Relaxed structures: WZr2SnTe8

In WZr2SnTe8 at 4 GPa, every Te atom was replaced by S or Se. Each began in the structure of WZr2SnTe8, and the atoms and the lattice relaxed at 4 GPa within its symmetry.

WZr2SnTe8 (Pm), at 4 GPa, relaxed in rev-vdW-DF2 (VASP):
{"group": "Pm", "cell": {"a": 6.985, "b": 3.713, "c": 12.87, "beta": 101.55}, "sites": [["Sn", "1a", 0.9999, 0, 0.0075], ["Te", "1a", 0.1224, 0, 0.3634], ["Te", "1a", 0.2903, 0, 0.8748], ["Te", "1a", 0.7098, 0, 0.1404], ["Te", "1a", 0.8777, 0, 0.6517], ["Te", "1b", 0.2599, 0.5, 0.1469], ["Te", "1b", 0.3778, 0.5, 0.6503], ["Te", "1b", 0.6222, 0.5, 0.3648], ["Te", "1b", 0.74, 0.5, 0.8682], ["W", "1b", 0.5, 0.5, 0.0076], ["Zr", "1a", 0.5001, 0, 0.5076], ["Zr", "1b", 0, 0.5, 0.5075]]}

WZr2SnS8 (Pm), at 4 GPa, relaxed in rev-vdW-DF2 (VASP):
{"group": "Pm", "cell": {"a": 6.338, "b": 3.497, "c": 11.179, "beta": 101.23}, "sites": [["S", "1a", 0.1237, 0, 0.3717], ["S", "1a", 0.3011, 0, 0.8798], ["S", "1a", 0.6996, 0, 0.1354], ["S", "1a", 0.8764, 0, 0.6434], ["S", "1b", 0.2487, 0.5, 0.1381], ["S", "1b", 0.375, 0.5, 0.6416], ["S", "1b", 0.6251, 0.5, 0.3735], ["S", "1b", 0.7506, 0.5, 0.8769], ["Sn", "1a", 0.9997, 0, 0.007], ["W", "1b", 0.4999, 0.5, 0.008], ["Zr", "1a", 0.5001, 0, 0.5076], ["Zr", "1b", 0.0001, 0.5, 0.5076]]}

WZr2SnSe8 (Pm), at 4 GPa, relaxed in rev-vdW-DF2 (VASP):
{"group": "Pm", "cell": {"a": 6.563, "b": 3.601, "c": 11.814, "beta": 101.22}, "sites": [["Se", "1a", 0.1227, 0, 0.3679], ["Se", "1a", 0.2978, 0, 0.8764], ["Se", "1a", 0.7026, 0, 0.1388], ["Se", "1a", 0.8773, 0, 0.6472], ["Se", "1b", 0.2518, 0.5, 0.1424], ["Se", "1b", 0.3765, 0.5, 0.6456], ["Se", "1b", 0.6236, 0.5, 0.3695], ["Se", "1b", 0.748, 0.5, 0.8727], ["Sn", "1a", 0.9999, 0, 0.0073], ["W", "1b", 0.5, 0.5, 0.0077], ["Zr", "1a", 0.5, 0, 0.5075], ["Zr", "1b", 0, 0.5, 0.5076]]}
